Crystal record: AgPtAu2Al4 (P21)

This crystal was built from AuAl (P21/m) by making a 2 + 2 superlattice of Au and Ag (010) planes, then replacing 50% of the Ag by Pt in an ordered pattern.

How was it computed?
The geometry is from r2SCAN (our DFT code, 500 eV cutoff) under symmetry constraints. Values from the machine-learned potential PET-OMat-S follow a separate relaxation.

Computing times, on virtual CPUs of a shared AMD EPYC server
Method | k-points | One run
r2SCAN (our DFT code) | 5×5×5 | 3.2 min on 1 CPU
r2SCAN (VASP) | 5×5×5 | not given
MS1 (VASP) | 5×5×5 | not given
r2SCAN+SOC (our DFT code) | 5×5×5 | 2.1 min on 4 CPUs
HSE06 (our DFT code) | 5×5×5 | 1.7 min on 8 CPUs
PET-OMat-S | n/a | under 1 s on 1 CPU
One run is the wall time to compute the 16-atom cell from scratch, at fixed geometry with those k-points, plus any analysis of its bands, orbitals and charges, which differs between methods.

The cell's proportions changed by 26% as it relaxed. The density of states is a broadened average over interpolated bands, and can be 20% or more from the value at the Fermi level itself.

What does the calculation predict?
Property | Method and value
Formation energy (eV/atom) | r2SCAN gives −0.484, PET-OMat-S gives −0.461
Volume per atom (Å³) | r2SCAN gives 16.81, PET-OMat-S gives 17.15
Bulk modulus (GPa) | PET-OMat-S gives 105
Density of states within 0.4 eV of E_F (states/eV per atom) | r2SCAN gives 0.17

It has no band gap in r2SCAN. It has none in HSE06 either. The force field EAM has no result, as it relaxes the crystal to another structure.

What is known of its stability?
At 0 K, PET-OMat-S finds no imaginary vibration at the zone centre.

Where are the atoms?
The crystal is monoclinic (P21). Its primitive cell in extended XYZ format, in Å:
16
Lattice="0.1656 -6.3661 0 -5.9404 -0.1546 0.0001 -0.0009 0 -7.1057" pbc="T T T"
Al -1.889 -2.774 -6.141
Al -1.688 -2.752 -2.74
Al -4.011 -3.705 -4.439
Al -3.782 -3.841 -0.893
Al -4.797 -0.54 -6.219
Al -5.017 -0.688 -2.659
Al -0.858 -5.933 -4.517
Al -1.059 -5.921 -0.812
Pt -2.789 -5.189 -6.102
Pt 0.001 -1.931 -4.556
Au -2.805 -5.256 -2.798
Au -3.006 -1.333 -0.988
Au -5.757 -4.59 -2.565
Au 0.021 -1.998 -0.755
Ag -3.019 -1.229 -4.365
Ag -5.75 -4.485 -6.293